Crystal record: AgInB2C2 (P-3m1)

This crystal was derived from LiInB2C2 (P-3m1; itself made from LiBC by substitution) by replacing Li by Ag.

Method
GPAW relaxed the cell in PBEsol, with GPAW's PBE PAW data sets, plane waves to 550 eV, Gaussian smearing of 0.1 eV. A copy was also relaxed with the machine-learned potential PET-OMat-S.

Computing times, on virtual CPUs of a shared server
Method | k-points | One run
PBEsol (GPAW) | 16×16×5 | 93 s on 2 CPUs
LAK (VASP) | 16×16×5 | not given
PET-OMat-S | n/a | under 1 s on 1 CPU
One run is the wall time to compute the 6-atom cell from scratch, at fixed geometry with those k-points, plus any analysis of its bands, orbitals and charges, which differs between methods.

A machine-learned potential finds that this structure, once disturbed, distorts and gains at least 154 meV per atom. The density of states is a broadened average over interpolated bands, and can be 20% or more from the value at the Fermi level itself. The formation energy's elemental references include diamond-cubic C.

Structure
The crystal is trigonal (P-3m1). Its primitive cell in POSCAR format:
AgInB2C2
1.0
2.8096 0 0
-1.4048 2.4332 0
0 0 9.618
Ag B C In
1 2 2 1
Direct
0 0 0.5
0.3333 0.6667 0.2791
0.6667 0.3333 0.7209
0.3333 0.6667 0.7225
0.6667 0.3333 0.2775
0 0 0

Properties
Property | Method and value
Formation energy (eV/atom) | PBEsol gives 0.384, PET-OMat-S gives 0.357
Volume per atom (Å³) | PBEsol gives 10.96, PET-OMat-S gives 11.37
Density of states at E_F (states/eV per atom) | PBEsol gives 0.19

It has no band gap in PBEsol.

Stability
At 0 K, PET-OMat-S finds it unstable, with imaginary vibration at the zone centre (down to 97i cm⁻¹). In PBEsol it is unstable against its elements.